Relaxed structures: UAs

Films of UAs with (001) faces were cut to different thicknesses. Each has the bulk's composition, and bare surfaces. The in-plane lattice was held at the bulk's, and all atoms relaxed.

The (001) surface of UAs (Fm-3m), 8.5 Å film, spin-polarized, relaxed in PBEsol:
6
Lattice="4.0198 0 0 0 4.0198 0 0 0 18.6843" pbc="T T F"
As 2.01 2.01 6.356
U 0 0 6.625
As 0 0 9.342
U 2.01 2.01 9.342
U 0 0 12.06
As 2.01 2.01 12.329

The (001) surface of UAs (Fm-3m), 11.4 Å film, spin-polarized, relaxed in PBEsol:
8
Lattice="4.0198 0 0 0 4.0198 0 0 0 21.5265" pbc="T T F"
As 2.01 2.01 6.3
U 0 0 6.701
U 2.01 2.01 9.239
As 0 0 9.464
As 2.01 2.01 12.063
U 0 0 12.287
U 2.01 2.01 14.826
As 0 0 15.227

The (001) surface of UAs (Fm-3m), 14.2 Å film, spin-polarized, relaxed in PBEsol:
10
Lattice="4.0198 0 0 0 4.0198 0 0 0 24.3686" pbc="T T F"
As 2.01 2.01 6.331
U 0 0 6.65
U 2.01 2.01 9.296
As 0 0 9.392
U 0 0 12.184
As 2.01 2.01 12.184
As 0 0 14.976
U 2.01 2.01 15.073
U 0 0 17.719
As 2.01 2.01 18.038

The (001) surface of UAs (Fm-3m), 17.1 Å film, spin-polarized, relaxed in PBEsol:
12
Lattice="4.0198 0 0 0 4.0198 0 0 0 27.2108" pbc="T T F"
As 2.01 2.01 6.32
U 0 0 6.676
U 2.01 2.01 9.271
As 0 0 9.428
As 2.01 2.01 12.132
U 0 0 12.232
U 2.01 2.01 14.979
As 0 0 15.079
As 2.01 2.01 17.783
U 0 0 17.94
U 2.01 2.01 20.535
As 0 0 20.891
